Relaxed structures: NaGe3P3

Biaxial strain was applied to NaGe3P3 in the (001) plane. Positive strain is tensile. The atoms and the rest of the lattice relaxed, so that the only stress is the imposed one.

NaGe3P3 (Pmc21), -1% biaxial strain in the (001) plane, relaxed in PBE (GPAW):
{"group": "Pmc2_1", "cell": {"a": 3.633, "b": 8.416, "c": 10.624}, "sites": [["Ge", "2a", 0, 0.0003, 0.649], ["Ge", "2a", 0, 0.2955, 0.715], ["Ge", "2b", 0.5, 0.1808, 0.4154], ["Na", "2a", 0, 0.3687, 0.9974], ["P", "2a", 0, 0.2307, 0.28], ["P", "2b", 0.5, 0.0711, 0.0126], ["P", "2b", 0.5, 0.3713, 0.5771]]}

NaGe3P3 (Pmc21), -2% biaxial strain in the (001) plane, relaxed in PBE (GPAW):
{"group": "Pmc2_1", "cell": {"a": 3.597, "b": 8.331, "c": 10.717}, "sites": [["Ge", "2a", 0, 0.0005, 0.1502], ["Ge", "2a", 0, 0.2979, 0.7141], ["Ge", "2b", 0.5, 0.1804, 0.4165], ["Na", "2a", 0, 0.3682, 0.9934], ["P", "2a", 0, 0.2326, 0.2815], ["P", "2b", 0.5, 0.0731, 0.0142], ["P", "2b", 0.5, 0.3732, 0.5765]]}

NaGe3P3 (Pmc21), -3% biaxial strain in the (001) plane, relaxed in PBE (GPAW):
{"group": "Pmc2_1", "cell": {"a": 3.56, "b": 8.246, "c": 10.826}, "sites": [["Ge", "2a", 0, 0.002, 0.1515], ["Ge", "2a", 0, 0.2996, 0.7131], ["Ge", "2b", 0.5, 0.1791, 0.4179], ["Na", "2a", 0, 0.369, 0.9882], ["P", "2a", 0, 0.2342, 0.2837], ["P", "2b", 0.5, 0.0759, 0.0162], ["P", "2b", 0.5, 0.3744, 0.576]]}

NaGe3P3 (Pmc21), -3% biaxial strain in the (001) plane, other dimensions held, relaxed in PBE (GPAW):
{"group": "Pmc2_1", "cell": {"a": 3.56, "b": 8.246, "c": 10.534}, "sites": [["Ge", "2a", 0, 0.0017, 0.1491], ["Ge", "2a", 0, 0.297, 0.7189], ["Ge", "2b", 0.5, 0.1859, 0.415], ["Na", "2a", 0, 0.3678, 0.9966], ["P", "2a", 0, 0.24, 0.2777], ["P", "2b", 0.5, 0.0722, 0.0092], ["P", "2b", 0.5, 0.376, 0.5799]]}
